Mg4ZnS2Te3 (R3m)

Mg4ZnS2Te3 was modelled from Cd4ZnS2Te3 (R3m; itself made from CdTe by substitution) by replacing Cd by Mg.

The geometry is from PBE (VASP, 450 eV cutoff) under symmetry constraints. Single-point runs followed with SCAN (VASP). Values from the machine-learned potential PET-OMat-S follow a separate relaxation.

Computing times, on virtual CPUs of a shared server
Method | k-points | One run
PBE (VASP) | 7×7×7 | 3.4 min on 1 CPU
SCAN (VASP) | 7×7×7 | 39 min on 2 CPUs
PET-OMat-S | n/a | under 1 s on 1 CPU
One run is the wall time to compute the 10-atom cell from scratch, at fixed geometry with those k-points, plus any analysis of its bands, orbitals and charges, which differs between methods.

Spin-orbit coupling is left out of the properties listed below, though the crystal holds Te. The formation energy's elemental references include the S8 molecule.

The crystal is trigonal (R3m). Its primitive cell in JSON:
{"lattice_angstrom": [[-4.317, 0.0, 0.0], [-2.1585, -3.7387, 0.0], [2.1585, 1.2462, 17.7316]], "species": ["S", "S", "Zn", "Mg", "Mg", "Mg", "Mg", "Te", "Te", "Te"], "fractional": [[0.5461, 0.5461, 0.6383], [0.1541, 0.1541, 0.4623], [0.9972, 0.9972, 0.9915], [0.5924, 0.5924, 0.7771], [0.2003, 0.2003, 0.601], [0.8084, 0.8084, 0.4252], [0.401, 0.401, 0.2029], [0.947, 0.947, 0.841], [0.7556, 0.7556, 0.2668], [0.348, 0.348, 0.0439]]}

Band gap (eV): PBE gives 1.30, SCAN gives 1.74
Formation energy (eV/atom): PBE gives −0.955, PET-OMat-S gives −0.960
Volume per atom (Å³): PBE gives 28.62, PET-OMat-S gives 28.69
Bulk modulus (GPa): PET-OMat-S gives 41

In PBE the gap is direct; the valence edge is mainly Te p; the conduction edge is mainly S s, Mg s, Te s and Zn s.

At 0 K, PET-OMat-S finds no imaginary vibration in a supercell of 40 atoms.